Crystal record: Zn3CuO4 (P-43m)

This crystal was modelled from ZnO (F-43m) by replacing 25% of the Zn by Cu in an ordered pattern.

The geometry is from r2SCAN (VASP, 520 eV cutoff) under symmetry constraints. Single-point runs followed with PBEsol+SOC (VASP). Values from PBEsol (VASP) follow a separate relaxation.

Computing times, on virtual CPUs of a shared Intel Xeon server
Method | k-points | One run
r2SCAN (VASP) | 9×9×9 | not given
r2SCAN (GPAW) | 9×9×9 | 2.8 min on 8 CPUs
PBEsol (VASP) | 9×9×9 | not given
PBEsol+SOC (VASP) | 9×9×9 | not given
SCAN (GPAW) | 9×9×9 | 4 min on 4 CPUs
TM (VASP) | 9×9×9 | not given
HSE03 (VASP) | 5×5×5 | not given
PBEsol+DMFT (w2dynamics) | 14×14×14 | not given
One run is the wall time to compute the 8-atom cell from scratch, at fixed geometry with those k-points, plus any analysis of its bands, orbitals and charges, which differs between methods. DMFT's k-points and times are for primitive cells, which can have fewer atoms, and one run covers its bands and all the iterations of its loop.

The density of states is a broadened average over interpolated bands, and can be 20% or more from the value at the Fermi level itself. Bulk Zn3CuO4 was computed with parallel spins. At its relaxed geometry under PBEsol, the lower of two antiparallel starts ends within 15 meV per magnetic atom, so the true order is left open.

The crystal is cubic (P-43m). Its primitive cell in fractional coordinates:
a, b, c = 4.552, 4.552, 4.552 Å; α, β, γ = 90°, 90°, 90°
O 0.251 0.251 0.251
O 0.251 0.749 0.749
O 0.749 0.251 0.749
O 0.749 0.749 0.251
Cu 0 0 0
Zn 0 0.5 0.5
Zn 0.5 0 0.5
Zn 0.5 0.5 0

Property | Method and value
Formation energy (eV/atom) | r2SCAN gives −1.325, PBEsol gives −1.172
Spin moment per atom (μB) | r2SCAN gives 0.13, PBEsol gives 0.12, PBEsol+SOC gives 0.12
Volume per atom (Å³) | r2SCAN gives 11.79, PBEsol gives 11.74
Density of states within 0.4 eV of E_F (states/eV per atom) | r2SCAN gives 0.43, PBEsol gives 0.50, PBEsol+SOC gives 0.50

It has no band gap in r2SCAN, and the states at the Fermi level are mainly Cu d and O p. The hybrid HSE06 in the program VASP has no result, as it failed a test of convergence. Dynamical mean-field theory (PBEsol+DMFT in w2dynamics; U = 9.4 eV and J = 0.98 eV on Cu d; a static U of 8 eV on O p) describes the paramagnet at 600 K. Such results depend on U and J, and a gap is typically 0.6 eV off. The paramagnet is an insulator, whose gap is set by a wide band with few states. It has a gap of about 2.7 eV and unscreened d moments of up to 0.9 μB.

At 0 K, the machine-learned potential MACE-MPA-0 finds no imaginary vibration in a supercell of 64 atoms. Its r2SCAN energy of mixing from ZnO and CuO in the F-43m structure is +54 meV/atom.